Relaxed structures: Al2TiO5

Biaxial strain was applied to Al2TiO5 in the (001) plane. Positive strain is tensile. The atoms and the rest of the lattice relaxed, so that the only stress is the imposed one.

Al2TiO5 (Cmcm), -2.4% biaxial strain in the (001) plane, relaxed in r2SCAN (VASP):
{"group": "Cmcm", "cell": {"a": 3.509, "b": 9.124, "c": 9.873}, "sites": [["Al", "8f", 0, 0.1406, 0.5531], ["O", "4c", 0, 0.2338, 0.75], ["O", "8f", 0, 0.0441, 0.1168], ["O", "8f", 0, 0.3134, 0.0662], ["Ti", "4c", 0, 0.1831, 0.25]]}

Al2TiO5 (Cmcm), -2.4% biaxial strain in the (001) plane, relaxed in PBEsol (VASP):
{"group": "Cmcm", "cell": {"a": 3.519, "b": 9.142, "c": 9.847}, "sites": [["Al", "8f", 0, 0.1408, 0.5538], ["O", "4c", 0, 0.2336, 0.75], ["O", "8f", 0, 0.0444, 0.1175], ["O", "8f", 0, 0.3134, 0.0666], ["Ti", "4c", 0, 0.1838, 0.25]]}

Al2TiO5 (Cmcm), -1.2% biaxial strain in the (001) plane, relaxed in r2SCAN (VASP):
{"group": "Cmcm", "cell": {"a": 3.552, "b": 9.236, "c": 9.764}, "sites": [["Al", "8f", 0, 0.1405, 0.5546], ["O", "4c", 0, 0.2344, 0.75], ["O", "8f", 0, 0.0443, 0.1168], ["O", "8f", 0, 0.313, 0.0663], ["Ti", "4c", 0, 0.1839, 0.25]]}

Al2TiO5 (Cmcm), -1.2% biaxial strain in the (001) plane, relaxed in PBEsol (VASP):
{"group": "Cmcm", "cell": {"a": 3.562, "b": 9.254, "c": 9.741}, "sites": [["Al", "8f", 0, 0.1408, 0.5551], ["O", "4c", 0, 0.2346, 0.75], ["O", "8f", 0, 0.0445, 0.1175], ["O", "8f", 0, 0.3129, 0.0666], ["Ti", "4c", 0, 0.1845, 0.25]]}

Al2TiO5 (Cmcm), +1.2% biaxial strain in the (001) plane, relaxed in r2SCAN (VASP):
{"group": "Cmcm", "cell": {"a": 3.639, "b": 9.461, "c": 9.576}, "sites": [["Al", "8f", 0, 0.1402, 0.5571], ["O", "4c", 0, 0.235, 0.75], ["O", "8f", 0, 0.0449, 0.1168], ["O", "8f", 0, 0.3119, 0.0665], ["Ti", "4c", 0, 0.1855, 0.25]]}

Al2TiO5 (Cmcm), +1.2% biaxial strain in the (001) plane, relaxed in PBEsol (VASP):
{"group": "Cmcm", "cell": {"a": 3.649, "b": 9.479, "c": 9.556}, "sites": [["Al", "8f", 0, 0.1406, 0.5574], ["O", "4c", 0, 0.2357, 0.75], ["O", "8f", 0, 0.045, 0.1175], ["O", "8f", 0, 0.3117, 0.0668], ["Ti", "4c", 0, 0.1857, 0.25]]}

Al2TiO5 (Cmcm), +2.4% biaxial strain in the (001) plane, relaxed in r2SCAN (VASP):
{"group": "Cmcm", "cell": {"a": 3.682, "b": 9.573, "c": 9.494}, "sites": [["Al", "8f", 0, 0.1399, 0.5582], ["O", "4c", 0, 0.2349, 0.75], ["O", "8f", 0, 0.0455, 0.1167], ["O", "8f", 0, 0.3112, 0.0667], ["Ti", "4c", 0, 0.1864, 0.25]]}

Al2TiO5 (Cmcm), +2.4% biaxial strain in the (001) plane, relaxed in PBEsol (VASP):
{"group": "Cmcm", "cell": {"a": 3.692, "b": 9.591, "c": 9.476}, "sites": [["Al", "8f", 0, 0.1404, 0.5584], ["O", "4c", 0, 0.2357, 0.75], ["O", "8f", 0, 0.0455, 0.1174], ["O", "8f", 0, 0.3109, 0.067], ["Ti", "4c", 0, 0.1865, 0.25]]}

Al2TiO5 (Cmcm), +2.4% biaxial strain in the (001) plane, other dimensions held, relaxed in r2SCAN (VASP):
{"group": "Cmcm", "cell": {"a": 3.682, "b": 9.573, "c": 9.665}, "sites": [["Al", "8f", 0, 0.1406, 0.5568], ["O", "4c", 0, 0.2373, 0.75], ["O", "8f", 0, 0.0447, 0.1163], ["O", "8f", 0, 0.3103, 0.0671], ["Ti", "4c", 0, 0.1838, 0.25]]}

Al2TiO5 (Cmcm), +2.4% biaxial strain in the (001) plane, other dimensions held, relaxed in PBEsol (VASP):
{"group": "Cmcm", "cell": {"a": 3.692, "b": 9.591, "c": 9.644}, "sites": [["Al", "8f", 0, 0.1411, 0.5572], ["O", "4c", 0, 0.2378, 0.75], ["O", "8f", 0, 0.0448, 0.1171], ["O", "8f", 0, 0.31, 0.0674], ["Ti", "4c", 0, 0.184, 0.25]]}
